Relaxed structures: MgNi2P2

In MgNi2P2, one Ni atom in 10 was replaced by Mn, Cu or Pt. All runs used one cell of 25 atoms, in which the atoms and the lattice relaxed.

Mn substituting for Ni in MgNi2P2 (I4/mmm), 1 in 10, relaxed in r2SCAN:
{"group": "I-4", "cell": {"a": 8.543, "c": 8.983}, "sites": [["Mg", "2d", 0, 0.5, 0.75], ["Mg", "8g", 0.1, 0.2, 0.2515], ["Mn", "2a", 0, 0, 0], ["Ni", "2b", 0, 0, 0.5], ["Ni", "8g", 0.0973, 0.7025, 0.9997], ["Ni", "8g", 0.1015, 0.6985, 0.5023], ["P", "4f", 0, 0.5, 0.129], ["P", "8g", 0.0982, 0.1942, 0.8711], ["P", "8g", 0.1002, 0.2009, 0.6269]]}

Mn substituting for Ni in MgNi2P2 (I4/mmm), 1 in 10, relaxed in PBEsol:
{"group": "I-4", "cell": {"a": 8.555, "c": 8.906}, "sites": [["Mg", "2d", 0, 0.5, 0.75], ["Mg", "8g", 0.1, 0.1998, 0.2514], ["Mn", "2a", 0, 0, 0], ["Ni", "2b", 0, 0, 0.5], ["Ni", "8g", 0.0971, 0.7025, 0], ["Ni", "8g", 0.1017, 0.6985, 0.5025], ["P", "4f", 0, 0.5, 0.1279], ["P", "8g", 0.0984, 0.1943, 0.8717], ["P", "8g", 0.1004, 0.2012, 0.6257]]}

Cu substituting for Ni in MgNi2P2 (I4/mmm), 1 in 10, relaxed in r2SCAN:
{"group": "I-4", "cell": {"a": 8.541, "c": 9.055}, "sites": [["Cu", "2a", 0, 0, 0], ["Mg", "2d", 0, 0.5, 0.75], ["Mg", "8g", 0.0996, 0.2014, 0.2529], ["Ni", "2b", 0, 0, 0.5], ["Ni", "8g", 0.0988, 0.6996, 0.4991], ["Ni", "8g", 0.0997, 0.7021, 0.0019], ["P", "4f", 0, 0.5, 0.1298], ["P", "8g", 0.1005, 0.2007, 0.6271], ["P", "8g", 0.1015, 0.206, 0.8668]]}

Cu substituting for Ni in MgNi2P2 (I4/mmm), 1 in 10, relaxed in PBEsol:
{"group": "I-4", "cell": {"a": 8.544, "c": 8.988}, "sites": [["Cu", "2a", 0, 0, 0], ["Mg", "2d", 0, 0.5, 0.75], ["Mg", "8g", 0.0996, 0.2012, 0.2524], ["Ni", "2b", 0, 0, 0.5], ["Ni", "8g", 0.0988, 0.6996, 0.499], ["Ni", "8g", 0.0997, 0.7019, 0.0018], ["P", "4f", 0, 0.5, 0.129], ["P", "8g", 0.1004, 0.2006, 0.6265], ["P", "8g", 0.1015, 0.2058, 0.8679]]}

Pt substituting for Ni in MgNi2P2 (I4/mmm), 1 in 10, relaxed in r2SCAN:
{"group": "I-4", "cell": {"a": 8.632, "c": 8.998}, "sites": [["Mg", "2d", 0, 0.5, 0.75], ["Mg", "8g", 0.0979, 0.1997, 0.2517], ["Ni", "2b", 0, 0, 0.5], ["Ni", "8g", 0.0896, 0.7024, 0.4988], ["Ni", "8g", 0.0958, 0.7005, 0.0004], ["P", "4f", 0, 0.5, 0.1292], ["P", "8g", 0.1058, 0.2001, 0.6273], ["P", "8g", 0.11, 0.2148, 0.8677], ["Pt", "2a", 0, 0, 0]]}

Pt substituting for Ni in MgNi2P2 (I4/mmm), 1 in 10, relaxed in PBEsol:
{"group": "I-4", "cell": {"a": 8.639, "c": 8.926}, "sites": [["Mg", "2d", 0, 0.5, 0.75], ["Mg", "8g", 0.0982, 0.1998, 0.2518], ["Ni", "2b", 0, 0, 0.5], ["Ni", "8g", 0.0898, 0.7023, 0.4988], ["Ni", "8g", 0.0959, 0.7002, 0], ["P", "4f", 0, 0.5, 0.1283], ["P", "8g", 0.1057, 0.1999, 0.6265], ["P", "8g", 0.11, 0.2145, 0.8688], ["Pt", "2a", 0, 0, 0]]}
